TiVMo2N4 (P-6m2)

TiVMo2N4 was derived from TiMoN2 (P-6m2; itself made from NbN by substitution) by making a 1 + 1 superlattice of Ti and V (0001) planes.

PBEsol: plane-wave DFT (VASP), gave the structure
PET-OMat-S: machine-learned potential, relaxed for itself

Computing times, on virtual CPUs of a shared server
Method | k-points | One run
PBEsol (VASP) | 16×16×4 | 3.2 min on 1 CPU
revTPSS (VASP) | 16×16×4 | 4.5 min on 2 CPUs
PET-OMat-S | n/a | under 1 s on 1 CPU
One run is the wall time to compute the 8-atom cell from scratch, at fixed geometry with those k-points, plus any analysis of its bands, orbitals and charges, which differs between methods.

The density of states is a broadened average over interpolated bands, and can be 20% or more from the value at the Fermi level itself.

data_TiVMo2N4
_symmetry_space_group_name_H-M 'P-6m2'
_symmetry_Int_Tables_number 187
_cell_length_a 2.818
_cell_length_b 2.818
_cell_length_c 10.937
_cell_angle_alpha 90
_cell_angle_beta 90
_cell_angle_gamma 120
loop_
_atom_site_label
_atom_site_fract_x
_atom_site_fract_y
_atom_site_fract_z
N1 0.3333 0.6667 0.371
N2 0.3333 0.6667 0.1183
V1 0.6667 0.3333 0
Ti1 0.6667 0.3333 0.5
Mo1 0.6667 0.3333 0.2468

Property | Method and value
Formation energy (eV/atom) | PBEsol gives −1.125, PET-OMat-S gives −0.966
Volume per atom (Å³) | PBEsol gives 9.40, PET-OMat-S gives 9.68
Bulk modulus (GPa) | PET-OMat-S gives 333
Density of states within 0.4 eV of E_F (states/eV per atom) | PBEsol gives 0.32

It has no band gap in PBEsol, and the states at the Fermi level are mainly Mo d and V d.

At 0 K, PET-OMat-S finds no imaginary vibration in a supercell of 32 atoms.